Relaxed structures: Ta3W2Ru5

Biaxial strain was applied to Ta3W2Ru5 in the (001) plane. Positive strain is tensile. Indices refer to the conventional cell of the ordered crystal (P2/m). On the tetragonal axes of the simpler crystal in which W and Ta aren't told apart, (001) is of the type {102}. The atoms and the rest of the lattice relaxed, so that the only stress is the imposed one.

Ta3W2Ru5 (P2/m), relaxed in PBE (VASP):
{"group": "P2/m", "cell": {"a": 6.967, "b": 3.001, "c": 7.547, "beta": 97.85}, "sites": [["Ru", "1d", 0.5, 0, 0], ["Ru", "2m", 0.1209, 0, 0.7847], ["Ru", "2m", 0.287, 0, 0.4172], ["Ta", "1f", 0, 0.5, 0.5], ["Ta", "2n", 0.4377, 0.5, 0.7117], ["W", "2n", 0.1723, 0.5, 0.0958]]}

Ta3W2Ru5 (P2/m), -2% biaxial strain in the (001) plane, relaxed in PBE (VASP):
{"group": "P2/m", "cell": {"a": 6.828, "b": 2.941, "c": 7.719, "beta": 97.86}, "sites": [["Ru", "1d", 0.5, 0, 0], ["Ru", "2m", 0.118, 0, 0.7857], ["Ru", "2m", 0.2882, 0, 0.4162], ["Ta", "1f", 0, 0.5, 0.5], ["Ta", "2n", 0.4364, 0.5, 0.7112], ["W", "2n", 0.1753, 0.5, 0.0934]]}

Ta3W2Ru5 (P2/m), -1% biaxial strain in the (001) plane, relaxed in PBE (VASP):
{"group": "P2/m", "cell": {"a": 6.898, "b": 2.971, "c": 7.63, "beta": 97.84}, "sites": [["Ru", "1d", 0.5, 0, 0], ["Ru", "2m", 0.1194, 0, 0.785], ["Ru", "2m", 0.2877, 0, 0.4169], ["Ta", "1f", 0, 0.5, 0.5], ["Ta", "2n", 0.4371, 0.5, 0.7115], ["W", "2n", 0.1738, 0.5, 0.0946]]}

Ta3W2Ru5 (P2/m), +1% biaxial strain in the (001) plane, relaxed in PBE (VASP):
{"group": "P2/m", "cell": {"a": 7.037, "b": 3.031, "c": 7.471, "beta": 97.92}, "sites": [["Ru", "1d", 0.5, 0, 0], ["Ru", "2m", 0.1221, 0, 0.7847], ["Ru", "2m", 0.2863, 0, 0.4172], ["Ta", "1f", 0, 0.5, 0.5], ["Ta", "2n", 0.4381, 0.5, 0.7117], ["W", "2n", 0.1708, 0.5, 0.097]]}

Ta3W2Ru5 (P2/m), +2% biaxial strain in the (001) plane, relaxed in PBE (VASP):
{"group": "P2/m", "cell": {"a": 7.107, "b": 3.061, "c": 7.404, "beta": 98.07}, "sites": [["Ru", "1d", 0.5, 0, 0], ["Ru", "2m", 0.1232, 0, 0.7849], ["Ru", "2m", 0.2855, 0, 0.4172], ["Ta", "1f", 0, 0.5, 0.5], ["Ta", "2n", 0.4385, 0.5, 0.7116], ["W", "2n", 0.1694, 0.5, 0.0981]]}

Ta3W2Ru5 (P2/m), +2% biaxial strain in the (001) plane, other dimensions held, relaxed in PBE (VASP):
{"group": "P2/m", "cell": {"a": 7.107, "b": 3.061, "c": 7.549, "beta": 98.0}, "sites": [["Ru", "1d", 0.5, 0, 0], ["Ru", "2m", 0.1218, 0, 0.7846], ["Ru", "2m", 0.2861, 0, 0.4177], ["Ta", "1f", 0, 0.5, 0.5], ["Ta", "2n", 0.4385, 0.5, 0.712], ["W", "2n", 0.1697, 0.5, 0.0966]]}
